Relaxed structures: LiTaO3

In LiTaO3, one Li atom in 14 was replaced by Cu or Sb. All runs used one cell of 70 atoms, in which the atoms and the lattice relaxed.

LiTaO3 (R3c), relaxed in r2SCAN+SOC:
{"group": "R3c", "cell": {"a": 5.135, "c": 13.794}, "sites": [["Li", "6a", 0, 0, 0.0025], ["O", "18b", 0.0472, 0.3437, 0.2884], ["Ta", "6a", 0, 0, 0.2195]]}

LiTaO3 (R3c), relaxed in HSE03+SOC:
{"group": "R3c", "cell": {"a": 5.14, "c": 13.783}, "sites": [["Li", "6a", 0, 0, 0.4981], ["O", "18b", 0.01, 0.3826, 0.0447], ["Ta", "6a", 0, 0, 0.2807]]}

Cu substituting for Li in LiTaO3 (R3c), 1 in 14, relaxed in r2SCAN:
{"group": "R3", "cell": {"a": 13.612, "c": 13.82}, "sites": [["Cu", "3a", 0, 0, 0.9605], ["Li", "3a", 0, 0, 0.5027], ["Li", "9b", 0.0477, 0.2388, 0.6684], ["Li", "9b", 0.0484, 0.2388, 0.1708], ["Li", "9b", 0.1432, 0.7136, 0.0034], ["Li", "9b", 0.1437, 0.7163, 0.5021], ["O", "9b", 0.0019, 0.6517, 0.789], ["O", "9b", 0.0197, 0.3439, 0.955], ["O", "9b", 0.031, 0.9002, 0.1264], ["O", "9b", 0.0381, 0.5523, 0.9562], ["O", "9b", 0.0384, 0.5814, 0.2898], ["O", "9b", 0.0501, 0.8897, 0.4562], ["O", "9b", 0.0624, 0.9217, 0.7882], ["O", "9b", 0.0664, 0.5807, 0.6228], ["O", "9b", 0.1242, 0.3783, 0.4548], ["O", "9b", 0.1331, 0.0564, 0.6221], ["O", "9b", 0.1331, 0.0285, 0.29], ["O", "9b", 0.1461, 0.3669, 0.7887], ["O", "9b", 0.158, 0.3982, 0.1225], ["O", "9b", 0.1663, 0.0597, 0.9537], ["Ta", "3a", 0, 0, 0.2187], ["Ta", "3a", 0, 0, 0.7192], ["Ta", "9b", 0.0468, 0.2367, 0.3868], ["Ta", "9b", 0.0492, 0.2411, 0.8846], ["Ta", "9b", 0.1419, 0.7118, 0.7204], ["Ta", "9b", 0.1426, 0.7141, 0.2208]]}

Cu substituting for Li in LiTaO3 (R3c), 1 in 14, relaxed in PBEsol:
{"group": "R3", "cell": {"a": 13.61, "c": 13.795}, "sites": [["Cu", "3a", 0, 0, 0.0425], ["Li", "3a", 0, 0, 0.4975], ["Li", "9b", 0.0468, 0.8099, 0.6634], ["Li", "9b", 0.0496, 0.8101, 0.165], ["Li", "9b", 0.1425, 0.4279, 0.9986], ["Li", "9b", 0.1428, 0.4278, 0.4959], ["O", "9b", 0.0096, 0.323, 0.7112], ["O", "9b", 0.0172, 0.6819, 0.5441], ["O", "9b", 0.0282, 0.133, 0.7095], ["O", "9b", 0.0334, 0.4796, 0.5444], ["O", "9b", 0.0451, 0.4573, 0.8781], ["O", "9b", 0.0567, 0.1328, 0.3777], ["O", "9b", 0.0594, 0.1651, 0.0461], ["O", "9b", 0.0651, 0.4916, 0.2103], ["O", "9b", 0.1232, 0.7522, 0.0434], ["O", "9b", 0.1307, 0.0999, 0.8728], ["O", "9b", 0.1411, 0.0784, 0.2121], ["O", "9b", 0.1522, 0.7524, 0.7104], ["O", "9b", 0.1527, 0.7815, 0.3767], ["O", "9b", 0.1609, 0.1106, 0.5435], ["Ta", "3a", 0, 0, 0.2812], ["Ta", "3a", 0, 0, 0.7818], ["Ta", "9b", 0.0449, 0.8087, 0.9467], ["Ta", "9b", 0.0473, 0.8091, 0.4463], ["Ta", "9b", 0.1418, 0.4258, 0.7827], ["Ta", "9b", 0.1433, 0.43, 0.2803]]}

Cu substituting for Li in LiTaO3 (R3c), 1 in 14, relaxed in HSE06:
{"group": "R3", "cell": {"a": 13.624, "c": 13.801}, "sites": [["Cu", "3a", 0, 0, 0.0381], ["Li", "3a", 0, 0, 0.4978], ["Li", "9b", 0.0469, 0.81, 0.6638], ["Li", "9b", 0.0498, 0.8107, 0.1648], ["Li", "9b", 0.1422, 0.4278, 0.9987], ["Li", "9b", 0.1431, 0.4279, 0.4964], ["O", "9b", 0.0097, 0.3222, 0.7118], ["O", "9b", 0.0177, 0.6822, 0.5441], ["O", "9b", 0.0276, 0.1323, 0.7099], ["O", "9b", 0.0328, 0.4798, 0.5444], ["O", "9b", 0.0444, 0.4563, 0.8785], ["O", "9b", 0.0571, 0.1328, 0.3777], ["O", "9b", 0.0606, 0.1687, 0.0463], ["O", "9b", 0.066, 0.492, 0.2108], ["O", "9b", 0.1227, 0.7508, 0.0432], ["O", "9b", 0.1302, 0.1005, 0.8735], ["O", "9b", 0.14, 0.077, 0.2113], ["O", "9b", 0.1527, 0.7819, 0.3771], ["O", "9b", 0.1533, 0.7525, 0.7103], ["O", "9b", 0.1615, 0.1109, 0.5437], ["Ta", "3a", 0, 0, 0.2809], ["Ta", "3a", 0, 0, 0.7814], ["Ta", "9b", 0.0453, 0.8084, 0.9464], ["Ta", "9b", 0.0476, 0.8094, 0.446], ["Ta", "9b", 0.1414, 0.4255, 0.7821], ["Ta", "9b", 0.1436, 0.43, 0.2801]]}

Cu substituting for Li in LiTaO3 (R3c), 1 in 14, relaxed in HSE03+SOC:
{"group": "R3", "cell": {"a": 13.626, "c": 13.8}, "sites": [["Cu", "3a", 0, 0, 0.9619], ["Li", "3a", 0, 0, 0.5021], ["Li", "9b", 0.0477, 0.2388, 0.6679], ["Li", "9b", 0.0486, 0.2388, 0.1702], ["Li", "9b", 0.1433, 0.7136, 0.0028], ["Li", "9b", 0.144, 0.7165, 0.5017], ["O", "9b", 0.0022, 0.6511, 0.7893], ["O", "9b", 0.0209, 0.3444, 0.955], ["O", "9b", 0.0296, 0.8994, 0.1266], ["O", "9b", 0.0374, 0.5514, 0.9563], ["O", "9b", 0.0385, 0.5826, 0.2902], ["O", "9b", 0.0506, 0.8891, 0.4564], ["O", "9b", 0.0631, 0.9231, 0.7887], ["O", "9b", 0.0675, 0.5809, 0.6231], ["O", "9b", 0.1229, 0.3777, 0.4549], ["O", "9b", 0.1323, 0.0275, 0.2901], ["O", "9b", 0.1328, 0.0572, 0.6223], ["O", "9b", 0.1465, 0.3661, 0.7889], ["O", "9b", 0.1587, 0.3994, 0.1226], ["O", "9b", 0.1686, 0.0606, 0.9538], ["Ta", "3a", 0, 0, 0.2185], ["Ta", "3a", 0, 0, 0.719], ["Ta", "9b", 0.0468, 0.2366, 0.3865], ["Ta", "9b", 0.0491, 0.2411, 0.8845], ["Ta", "9b", 0.1417, 0.7119, 0.7203], ["Ta", "9b", 0.1427, 0.7143, 0.2206]]}

Sb substituting for Li in LiTaO3 (R3c), 1 in 14, relaxed in r2SCAN:
{"group": "R3", "cell": {"a": 13.79, "c": 13.808}, "sites": [["Li", "3a", 0, 0, 0.5], ["Li", "9b", 0.0481, 0.8116, 0.6673], ["Li", "9b", 0.051, 0.8146, 0.1661], ["Li", "9b", 0.1411, 0.4294, 0.0046], ["Li", "9b", 0.1443, 0.4292, 0.5039], ["O", "9b", 0.0082, 0.3187, 0.7103], ["O", "9b", 0.0158, 0.682, 0.5402], ["O", "9b", 0.0285, 0.1317, 0.7114], ["O", "9b", 0.0339, 0.4824, 0.54], ["O", "9b", 0.0428, 0.4548, 0.8768], ["O", "9b", 0.058, 0.1329, 0.3737], ["O", "9b", 0.0644, 0.1825, 0.0419], ["O", "9b", 0.0688, 0.4919, 0.2104], ["O", "9b", 0.1214, 0.0958, 0.8855], ["O", "9b", 0.1244, 0.7464, 0.0395], ["O", "9b", 0.1378, 0.0733, 0.204], ["O", "9b", 0.1527, 0.7812, 0.3782], ["O", "9b", 0.1553, 0.7519, 0.7069], ["O", "9b", 0.1612, 0.1111, 0.5433], ["Sb", "3a", 0, 0, 0.0004], ["Ta", "3a", 0, 0, 0.2804], ["Ta", "3a", 0, 0, 0.7763], ["Ta", "9b", 0.0498, 0.799, 0.9513], ["Ta", "9b", 0.0515, 0.8154, 0.451], ["Ta", "9b", 0.1398, 0.4217, 0.7848], ["Ta", "9b", 0.1437, 0.4258, 0.2835]]}

Sb substituting for Li in LiTaO3 (R3c), 1 in 14, relaxed in PBEsol:
{"group": "R3", "cell": {"a": 13.791, "c": 13.781}, "sites": [["Li", "3a", 0, 0, 0.5005], ["Li", "9b", 0.0481, 0.8118, 0.6674], ["Li", "9b", 0.0511, 0.8145, 0.1668], ["Li", "9b", 0.141, 0.4291, 0.0054], ["Li", "9b", 0.1445, 0.4292, 0.5043], ["O", "9b", 0.0086, 0.319, 0.71], ["O", "9b", 0.0162, 0.6823, 0.5398], ["O", "9b", 0.0277, 0.1314, 0.7111], ["O", "9b", 0.0341, 0.4829, 0.5398], ["O", "9b", 0.0427, 0.4542, 0.8765], ["O", "9b", 0.0584, 0.1327, 0.3731], ["O", "9b", 0.0644, 0.1818, 0.0421], ["O", "9b", 0.0694, 0.4922, 0.21], ["O", "9b", 0.1217, 0.0963, 0.8846], ["O", "9b", 0.124, 0.7464, 0.0392], ["O", "9b", 0.1374, 0.0731, 0.2033], ["O", "9b", 0.1526, 0.7817, 0.3776], ["O", "9b", 0.1559, 0.7521, 0.7065], ["O", "9b", 0.1617, 0.1113, 0.5429], ["Sb", "3a", 0, 0, 0.003], ["Ta", "3a", 0, 0, 0.2809], ["Ta", "3a", 0, 0, 0.7777], ["Ta", "9b", 0.0491, 0.7991, 0.9515], ["Ta", "9b", 0.0511, 0.8151, 0.4512], ["Ta", "9b", 0.1397, 0.4217, 0.7856], ["Ta", "9b", 0.1438, 0.4261, 0.2842]]}

Sb substituting for Li in LiTaO3 (R3c), 1 in 14, relaxed in r2SCAN+SOC:
{"group": "R3", "cell": {"a": 13.788, "c": 13.799}, "sites": [["Li", "3a", 0, 0, 0.5003], ["Li", "9b", 0.045, 0.2372, 0.6624], ["Li", "9b", 0.0484, 0.2374, 0.163], ["Li", "9b", 0.1449, 0.7148, 0.9996], ["Li", "9b", 0.1479, 0.7177, 0.5004], ["O", "9b", 0.0004, 0.6513, 0.7931], ["O", "9b", 0.0228, 0.348, 0.9562], ["O", "9b", 0.0255, 0.9042, 0.1145], ["O", "9b", 0.0381, 0.5521, 0.9552], ["O", "9b", 0.0449, 0.587, 0.294], ["O", "9b", 0.0501, 0.8889, 0.4567], ["O", "9b", 0.0644, 0.9266, 0.7958], ["O", "9b", 0.0701, 0.5814, 0.6264], ["O", "9b", 0.1216, 0.3762, 0.4564], ["O", "9b", 0.1317, 0.0284, 0.2886], ["O", "9b", 0.1329, 0.0578, 0.6261], ["O", "9b", 0.149, 0.3672, 0.7933], ["O", "9b", 0.1585, 0.4021, 0.1229], ["O", "9b", 0.1827, 0.0646, 0.9579], ["Sb", "3a", 0, 0, 0.9997], ["Ta", "3a", 0, 0, 0.2237], ["Ta", "3a", 0, 0, 0.7196], ["Ta", "9b", 0.0512, 0.2408, 0.3832], ["Ta", "9b", 0.0514, 0.245, 0.8819], ["Ta", "9b", 0.1323, 0.7165, 0.7153], ["Ta", "9b", 0.1487, 0.7182, 0.2158]]}
